Relaxed structures: Ru4IrCo9

The amount of Mn in Ru4IrCo9 was varied, by putting it in place of one Co atom (site 2 of 9) in cells of 56 and 14 atoms. In each cell the atoms and the lattice relaxed.

Ru4IrCo9 (P3m1), spin-polarized, relaxed in LDA (VASP):
{"group": "P3m1", "cell": {"a": 2.573, "c": 27.694}, "sites": [["Co", "1a", 0, 0, 0.1059], ["Co", "1a", 0, 0, 0.3956], ["Co", "1a", 0, 0, 0.5309], ["Co", "1a", 0, 0, 0.6752], ["Co", "1a", 0, 0, 0.9695], ["Co", "1c", "2/3", "1/3", 0.0379], ["Co", "1c", "2/3", "1/3", 0.1735], ["Co", "1c", "2/3", "1/3", 0.4631], ["Co", "1c", "2/3", "1/3", 0.902], ["Ir", "1a", 0, 0, 0.8269], ["Ru", "1a", 0, 0, 0.2461], ["Ru", "1c", "2/3", "1/3", 0.323], ["Ru", "1c", "2/3", "1/3", 0.603], ["Ru", "1c", "2/3", "1/3", 0.7475]]}

Mn substituting for Co (site 2 of 9) in Ru4IrCo9 (P3m1), 2.78% Mn, spin-polarized, relaxed in PBEsol (our DFT code):
{"group": "P3m1", "cell": {"a": 5.189, "c": 28.059}, "sites": [["Co", "1a", 0, 0, 0.3954], ["Co", "1a", 0, 0, 0.5316], ["Co", "1a", 0, 0, 0.6757], ["Co", "1a", 0, 0, 0.9687], ["Co", "1b", "1/3", "2/3", 0.038], ["Co", "1b", "1/3", "2/3", 0.1737], ["Co", "1b", "1/3", "2/3", 0.4635], ["Co", "1b", "1/3", "2/3", 0.9007], ["Co", "3d", 0.0002, 0.5001, 0.1059], ["Co", "3d", 0.0004, 0.5002, 0.9685], ["Co", "3d", 0.3331, 0.1665, 0.4636], ["Co", "3d", 0.3335, 0.1667, 0.1745], ["Co", "3d", 0.3335, 0.1667, 0.9007], ["Co", "3d", 0.3341, 0.1671, 0.037], ["Co", "3d", 0.5001, 0.0001, 0.5317], ["Co", "3d", 0.5001, 0.0002, 0.6756], ["Co", "3d", 0.5003, 0.0005, 0.3956], ["Ir", "1a", 0, 0, 0.8261], ["Ir", "3d", 0.5, 0, 0.826], ["Mn", "1a", 0, 0, 0.1064], ["Ru", "1a", 0, 0, 0.2466], ["Ru", "1b", "1/3", "2/3", 0.3226], ["Ru", "1b", "1/3", "2/3", 0.6038], ["Ru", "1b", "1/3", "2/3", 0.7475], ["Ru", "3d", 0.0002, 0.5001, 0.2469], ["Ru", "3d", 0.3331, 0.1665, 0.3225], ["Ru", "3d", 0.3332, 0.1666, 0.6038], ["Ru", "3d", 0.3332, 0.1666, 0.7476]]}

Mn substituting for Co (site 2 of 9) in Ru4IrCo9 (P3m1), 11.1% Mn, spin-polarized, relaxed in PBEsol (our DFT code):
14
Lattice="2.5892 0 0 -1.2946 2.2423 0 0 0 28.0093" pbc="T T T"
Co 1.295 0.747 1.087
Mn 0 0 2.962
Co 1.295 0.747 4.818
Ru 0 0 6.872
Ru 1.295 0.747 9.012
Co 0 0 11.065
Co 1.295 0.747 12.976
Co 0 0 14.887
Ru 1.295 0.747 16.912
Co 0 0 18.935
Ru 1.295 0.747 20.96
Ir 0 0 23.16
Co 1.295 0.747 25.26
Co 0 0 27.158
